LaNi2Al3 (P6/mmm)

This crystal was modelled from LaPd2Al3 (P6/mmm) by replacing Pd by Ni.

We optimised the atoms and lattice with plane-wave r2SCAN in our DFT code, keeping the symmetry. For comparison we relaxed it with the hybrid HSE06 (our DFT code).

Computing times, on virtual CPUs of a shared AMD EPYC server
Method | k-points | One run
r2SCAN (our DFT code) | 9×9×10 | 40 s on 1 CPU
r2SCAN+rVV10 (our DFT code) | 9×9×10 | 17 s on 1 CPU
rMS-RPBEl (VASP) | 9×9×10 | not given
HSE06 (our DFT code) | 7×7×8 | 29 s on 4 CPUs
HSE12s (our DFT code) | 7×7×8 | 29 s on 4 CPUs
One run is the wall time to compute the 6-atom cell from scratch, at fixed geometry with those k-points, plus any analysis of its bands, orbitals and charges, which differs between methods.

The properties listed below are for a state with no moment on Ni. The plasma energy is the unscreened one, from the bands' slopes on the Fermi surface, which was sampled on a fine grid of its own, and not on the k-mesh. It is not the plasmon's energy, which is shifted by transitions between bands. Among metals that have been measured, Drude fits to optical data mostly come within 10% of such values for simple and noble metals. They are up to about 40% lower for transition metals and their compounds, and lower still for strongly correlated ones. The mean over directions is a root mean square. The resistivity is only the part that phonons cause in a perfect, ordered crystal, by the Boltzmann equation with harmonic phonons and no thermal expansion. In tests, half of 74 compounds measured 1.1 to 2 times r2SCAN's value, or 1.2 to 2.1 times PBEsol's, in part from their defects. A quarter measured more, carbides often several times as much, and a few about a third less than was computed. The mean over directions is the inverse of the mean conductivity, and is near a polycrystal's value. HSE06 tends to make a metal's bands too wide and its moments too large, so a GGA is often nearer to measurement.

The crystal is hexagonal (P6/mmm). Its primitive cell in POSCAR format:
LaNi2Al3
1.0
5.3784 0 0
-2.6892 4.6578 0
0 0 4.031
Al Ni La
3 2 1
Direct
0.5 0 0.5
0.5 0.5 0.5
0 0.5 0.5
0.3333 0.6667 0
0.6667 0.3333 0
0 0 0

Property | Method and value
Formation energy (eV/atom) | r2SCAN gives −0.597, HSE06 gives −0.640
Volume per atom (Å³) | r2SCAN gives 16.83, HSE06 gives 16.83
Resistivity from phonons at 300 K (mean over directions), in μΩ cm | r2SCAN gives 25.9
Drude plasma energy (mean over directions), in eV | r2SCAN gives 4.91

It has no band gap in r2SCAN. It has none in HSE06 or HSE12s either.

At 0 K, r2SCAN finds no imaginary vibration in a supercell of 72 atoms.